Relaxed structures: Zr3Ti3Ge2Si

In Zr3Ti3Ge2Si, every Zr atom was replaced by Nb or Ta. Each began in the structure of Zr3Ti3Ge2Si, and the atoms and the lattice relaxed within its symmetry.

Zr3Ti3Ge2Si (P-62m), relaxed in LDA (GPAW):
{"group": "P-62m", "cell": {"a": 6.941, "c": 3.675}, "sites": [["Ge", "2d", "1/3", "2/3", 0.5], ["Si", "1a", 0, 0, 0], ["Ti", "3g", 0, 0.7553, 0.5], ["Zr", "3f", 0, 0.404, 0]]}

Zr3Ti3Ge2Si (P-62m), relaxed in OFR2 (VASP):
{"group": "P-62m", "cell": {"a": 7.009, "c": 3.736}, "sites": [["Ge", "2d", "1/3", "2/3", 0.5], ["Si", "1a", 0, 0, 0], ["Ti", "3g", 0, 0.7574, 0.5], ["Zr", "3f", 0, 0.4037, 0]]}

Zr3Ti3Ge2Si (P-62m), relaxed in r2SCAN+D3(BJ)+SOC (our DFT code):
{"group": "P-62m", "cell": {"a": 7.009, "c": 3.734}, "sites": [["Ge", "2d", "1/3", "2/3", 0.5], ["Si", "1a", 0, 0, 0], ["Ti", "3g", 0, 0.7576, 0.5], ["Zr", "3f", 0, 0.4038, 0]]}

Zr3Ti3Ge2Si (P-62m), relaxed in HSE06 (our DFT code):
{"group": "P-62m", "cell": {"a": 7.011, "c": 3.76}, "sites": [["Ge", "2d", "1/3", "2/3", 0.5], ["Si", "1a", 0, 0, 0], ["Ti", "3g", 0, 0.7606, 0.5], ["Zr", "3f", 0, 0.4039, 0]]}

Nb3Ti3Ge2Si (P-62m), relaxed in LDA (GPAW):
{"group": "P-62m", "cell": {"a": 6.751, "c": 3.535}, "sites": [["Ge", "2d", "1/3", "2/3", 0.5], ["Nb", "3f", 0, 0.4109, 0], ["Si", "1a", 0, 0, 0], ["Ti", "3g", 0, 0.749, 0.5]]}

Nb3Ti3Ge2Si (P-62m), relaxed in r2SCAN+D3(BJ)+SOC (our DFT code):
{"group": "P-62m", "cell": {"a": 6.805, "c": 3.582}, "sites": [["Ge", "2d", "1/3", "2/3", 0.5], ["Nb", "3f", 0, 0.4108, 0], ["Si", "1a", 0, 0, 0], ["Ti", "3g", 0, 0.7501, 0.5]]}

Nb3Ti3Ge2Si (P-62m), relaxed in HSE06 (our DFT code):
{"group": "P-62m", "cell": {"a": 6.804, "c": 3.6}, "sites": [["Ge", "2d", "1/3", "2/3", 0.5], ["Nb", "3f", 0, 0.412, 0], ["Si", "1a", 0, 0, 0], ["Ti", "3g", 0, 0.7513, 0.5]]}

Ta3Ti3Ge2Si (P-62m), relaxed in PBEsol (our DFT code):
{"group": "P-62m", "cell": {"a": 6.781, "c": 3.56}, "sites": [["Ge", "2d", "1/3", "2/3", 0.5], ["Si", "1a", 0, 0, 0], ["Ta", "3f", 0, 0.4097, 0], ["Ti", "3g", 0, 0.75, 0.5]]}

Ta3Ti3Ge2Si (P-62m), relaxed in LDA (GPAW):
{"group": "P-62m", "cell": {"a": 6.733, "c": 3.531}, "sites": [["Ge", "2d", "1/3", "2/3", 0.5], ["Si", "1a", 0, 0, 0], ["Ta", "3f", 0, 0.4096, 0], ["Ti", "3g", 0, 0.7494, 0.5]]}

Ta3Ti3Ge2Si (P-62m), relaxed in OFR2 (VASP):
{"group": "P-62m", "cell": {"a": 6.79, "c": 3.572}, "sites": [["Ge", "2d", "1/3", "2/3", 0.5], ["Si", "1a", 0, 0, 0], ["Ta", "3f", 0, 0.4097, 0], ["Ti", "3g", 0, 0.7501, 0.5]]}

Ta3Ti3Ge2Si (P-62m), relaxed in r2SCAN+D3(BJ)+SOC (our DFT code):
{"group": "P-62m", "cell": {"a": 6.781, "c": 3.567}, "sites": [["Ge", "2d", "1/3", "2/3", 0.5], ["Si", "1a", 0, 0, 0], ["Ta", "3f", 0, 0.4094, 0], ["Ti", "3g", 0, 0.7503, 0.5]]}

Ta3Ti3Ge2Si (P-62m), relaxed in HSE06 (our DFT code):
{"group": "P-62m", "cell": {"a": 6.785, "c": 3.598}, "sites": [["Ge", "2d", "1/3", "2/3", 0.5], ["Si", "1a", 0, 0, 0], ["Ta", "3f", 0, 0.4109, 0], ["Ti", "3g", 0, 0.7521, 0.5]]}

Ta3Ti3Ge2Si (P-62m), held on the lattice of Zr3Ti3Ge2Si, relaxed in r2SCAN (our DFT code):
{"group": "P-62m", "cell": {"a": 7.044, "c": 3.76}, "sites": [["Ge", "2d", "1/3", "2/3", 0.5], ["Si", "1a", 0, 0, 0], ["Ta", "3f", 0, 0.4098, 0], ["Ti", "3g", 0, 0.7519, 0.5]]}

Ta3Ti3Ge2Si (P-62m), held on the lattice of Zr3Ti3Ge2Si, relaxed in PBEsol (our DFT code):
{"group": "P-62m", "cell": {"a": 7.0, "c": 3.709}, "sites": [["Ge", "2d", "1/3", "2/3", 0.5], ["Si", "1a", 0, 0, 0], ["Ta", "3f", 0, 0.4093, 0], ["Ti", "3g", 0, 0.7513, 0.5]]}

Ta3Ti3Ge2Si (P-62m), held on the lattice of Zr3Ti3Ge2Si, relaxed in LDA (GPAW):
{"group": "P-62m", "cell": {"a": 6.941, "c": 3.675}, "sites": [["Ge", "2d", "1/3", "2/3", 0.5], ["Si", "1a", 0, 0, 0], ["Ta", "3f", 0, 0.4094, 0], ["Ti", "3g", 0, 0.7507, 0.5]]}

Ta3Ti3Ge2Si (P-62m), held on the lattice of Zr3Ti3Ge2Si, relaxed in r2SCAN+D3(BJ)+SOC (our DFT code):
{"group": "P-62m", "cell": {"a": 7.009, "c": 3.734}, "sites": [["Ge", "2d", "1/3", "2/3", 0.5], ["Si", "1a", 0, 0, 0], ["Ta", "3f", 0, 0.4088, 0], ["Ti", "3g", 0, 0.7517, 0.5]]}

Ta3Ti3Ge2Si (P-62m), held on the lattice of Zr3Ti3Ge2Si, relaxed in HSE06 (our DFT code):
{"group": "P-62m", "cell": {"a": 7.01, "c": 3.76}, "sites": [["Ge", "2d", "1/3", "2/3", 0.5], ["Si", "1a", 0, 0, 0], ["Ta", "3f", 0, 0.4107, 0], ["Ti", "3g", 0, 0.7533, 0.5]]}
